Computed properties of Ni4Co4CN (P4/mmm)

This crystal was modelled from Mn4Co4CO (P4/mmm; itself made from Fe4N by substitution) by replacing O by N, then replacing Mn by Ni.

How was it computed?
Structure relaxed by PBEsol in a DFT program. Also run on that structure: the hybrid HSE06 and r2SCAN. Relaxed separately: the machine-learned potential MACE-MPA-0.

Computing times, on virtual CPUs of a shared Intel Xeon (Granite Rapids) server
Method | k-points | One run
PBEsol | 8×8×4 | 1.7 min on 2 CPUs
r2SCAN | 8×8×4 | 2.8 min on 2 CPUs
HSE06 | 5×5×2 | 3 min on 4 CPUs
MACE-MPA-0 | n/a | under 1 s on 1 CPU
One run is the wall time to compute the 10-atom cell from scratch, at fixed geometry with those k-points, plus any analysis of its bands, orbitals and charges, which differs between methods.

The density of states is a broadened average over interpolated bands, and can be 20% or more from the value at the Fermi level itself. The formation energy's elemental references include diamond-cubic C. Bulk Ni4Co4CN was computed with parallel spins. At its relaxed geometry under PBEsol, the lower of two antiparallel starts ends about 35 meV per magnetic atom higher, and no other order was tried.

Where are the atoms?
Tetragonal, P4/mmm (No. 123), with a = 3.682 Å, c = 7.387 Å
C 1d (1/2, 1/2, 1/2)
N 1c (1/2, 1/2, 0)
Ni 2h (1/2, 1/2, 0.251), 2f (0, 1/2, 0)
Co 2g (0, 0, 0.257), 2e (0, 1/2, 1/2)

What does the calculation predict?
Property | Method and value
Formation energy (eV/atom) | PBEsol gives 0.173, MACE-MPA-0 gives 0.148
Spin moment per atom (μB) | PBEsol gives 0.80, HSE06 gives 0.97, r2SCAN gives 0.88
Volume per atom (Å³) | PBEsol gives 10.02, MACE-MPA-0 gives 10.16
Bulk modulus (GPa) | MACE-MPA-0 gives 210
Density of states at E_F (states/eV per atom) | PBEsol gives 1.56, r2SCAN gives 0.88

It has no band gap in PBEsol, and the states at the Fermi level are mainly Co d and Ni d.

What is known of its stability?
At 0 K, MACE-MPA-0 finds a vibration that is very soft or unstable. In PBEsol it is unstable against its elements.